Relaxed structures: Na2NbSbO6

One point defect at a time was put into Na2NbSbO6: O vacancy (3-fold site); Sb-on-Nb antisite. The perfect cell has 40 atoms. Its lattice was held, and the atoms relaxed.

A neutral O vacancy (3-fold site) in Na2NbSbO6 (R3), 40-atom cell, relaxed in PBE (VASP):
39
Lattice="0 -6.2465 -5.3313 -5.4096 3.1232 -5.3313 5.4096 3.1232 -5.3313" pbc="T T T"
Nb 0.041 0.015 -13.655
O 1.638 0.352 -12.352
O -0.522 -1.507 -12.189
O -0.936 1.251 -12.246
Na -2.621 -1.493 -11.163
Na 2.673 -1.6 -11.138
Na -0.067 3.111 -11.094
Na 0.225 -0.006 -10.428
O -4.437 -1.937 -9.418
O -1.534 -2.779 -9.307
O 0.578 4.556 -9.158
O 3.667 -2.902 -9.112
O 1.126 -1.771 -9.109
O 3.295 -0.088 -9.122
O 0.97 1.772 -9.089
O -1.671 2.791 -8.99
Nb -0.029 -3.083 -8.207
Nb 2.674 1.5 -8.181
Sb -2.65 -1.413 -7.938
Sb 2.731 -1.615 -7.837
Sb -0.015 3.103 -7.831
Nb -2.864 1.753 -7.734
O -0.734 -4.589 -6.936
O -0.971 -1.906 -6.881
O 4.283 1.814 -6.857
O 1.705 2.777 -6.876
O 1.622 -2.906 -6.845
O 2.173 0.032 -6.836
O -1.082 1.759 -6.771
O -3.779 3.052 -6.747
O -3.281 0.246 -6.641
Na 0.05 -0.044 -5.789
Na -0.033 -3.129 -4.964
Na 2.697 1.494 -4.881
Na -2.672 1.568 -4.661
O -1.641 -0.306 -3.833
O 0.602 1.466 -3.771
O 1.014 -1.327 -3.636
Sb -0.117 0.045 -2.55

A neutral Sb-on-Nb antisite in Na2NbSbO6 (R3), 40-atom cell, relaxed in PBE (VASP):
{"group": "R3", "cell": {"a": 10.819, "c": 15.994}, "sites": [["Na", "3a", 0, 0, 0.3627], ["Na", "3a", 0, 0, 0.6359], ["Na", "9b", 0.0011, 0.5016, 0.3588], ["Na", "9b", 0.0073, 0.5013, 0.6374], ["Nb", "9b", 0.0003, 0.4998, 0.154], ["O", "9b", 0.0067, 0.8065, 0.5703], ["O", "9b", 0.0067, 0.3051, 0.5714], ["O", "9b", 0.0192, 0.8594, 0.2392], ["O", "9b", 0.0262, 0.1717, 0.0985], ["O", "9b", 0.0315, 0.6723, 0.0962], ["O", "9b", 0.14, 0.4669, 0.0959], ["O", "9b", 0.1607, 0.0254, 0.7633], ["O", "9b", 0.1746, 0.1392, 0.9044], ["Sb", "3a", 0, 0, 0.1624], ["Sb", "3a", 0, 0, 0.8431], ["Sb", "9b", 0.0015, 0.5008, 0.8426]]}
